Trigonal LiRuP2O6 from first principles

This crystal was derived from LiRuBi2O6 (R3) by replacing Bi by P.

How was it computed?
We optimised the atoms and lattice with plane-wave PBEsol in our DFT code, keeping the symmetry. We then ran r2SCAN+SOC (VASP) on the result. For comparison we relaxed it with the machine-learned potential SevenNet-l3i5.

Computing times, on virtual CPUs of a shared AMD EPYC server
Method | k-points | One run
PBEsol (our DFT code) | 7×7×7 | 87 s on 1 CPU
r2SCAN (our DFT code) | 7×7×7 | 80 s on 1 CPU
r2SCAN+SOC (VASP) | 7×7×7 | not given
HSE06 (our DFT code) | 7×7×7 | 95 s on 12 CPUs
HSE06 (VASP) | 6×6×6 | not given
SevenNet-l3i5 | n/a | under 1 s on 1 CPU
PBEsol+DMFT (w2dynamics) | 8×8×8 | not given
One run is the wall time to compute the 10-atom cell from scratch, at fixed geometry with those k-points, plus any analysis of its bands, orbitals and charges, which differs between methods. HSE06 (VASP) takes its exact exchange from every second k-point along each axis. DMFT's k-points and times are for primitive cells, which can have fewer atoms, and one run covers its bands and all the iterations of its loop.

An atom moved by 1.6 Å as the cell relaxed, so its bonds may not be those that it was built with. The cell's proportions changed by 61% as it relaxed. Relaxed with PBEsol (VASP) in place of PBEsol (our DFT code), this cell has proportions that differ by 10%, so its geometry is uncertain. The formation energy's elemental references include orthorhombic P. Bulk LiRuP2O6 was computed with parallel spins. At its relaxed geometry under PBEsol, the lower of two antiparallel starts ends within 15 meV per magnetic atom, so the true order is left open.

Where are the atoms?
The crystal is trigonal (R3). Its primitive cell in fractional coordinates:
a, b, c = 7.656, 7.656, 7.656 Å; α, β, γ = 40.34°, 40.34°, 40.34°
Li 0.0645 0.0645 0.0645
O 0.3444 0.1446 0.6669
O 0.1446 0.6669 0.3444
O 0.6669 0.3444 0.1446
O 0.133 0.5659 0.8095
O 0.5659 0.8095 0.133
O 0.8095 0.133 0.5659
Ru 0.4531 0.4531 0.4531
P 0.8325 0.8325 0.8325
P 0.3414 0.3414 0.3414

What does the calculation predict?
Method | Band gap (eV) | Formation energy (eV/atom) | Spin moment per atom (μB) | Volume per atom (Å³)
PBEsol | 0.00 | −1.398 | 0.10 | 16.95
r2SCAN+SOC | 0.21 | n/a | 0.10 | n/a
SevenNet-l3i5 | n/a | −1.382 | n/a | 20.46

It has no band gap in PBEsol, and the states at the Fermi level are mainly Ru d. In VASP, PBEsol gives a volume per atom of 15.44 Å³. Dynamical mean-field theory (PBEsol+DMFT in w2dynamics; U = 4.8 eV and J = 0.62 eV on Ru d; a static U of 8 eV on O p and 2 eV on P p) describes the paramagnet at 600 K. Such results depend on U and J, and a gap is typically 0.6 eV off. The paramagnet is an insulator, whose states are 59% Ru d just below the gap and 87% just above. It has a gap of about 0.8 eV and unscreened d moments of up to 1.0 μB.

What is known of its stability?
At 0 K, PBEsol finds almost no stiffness against one strain.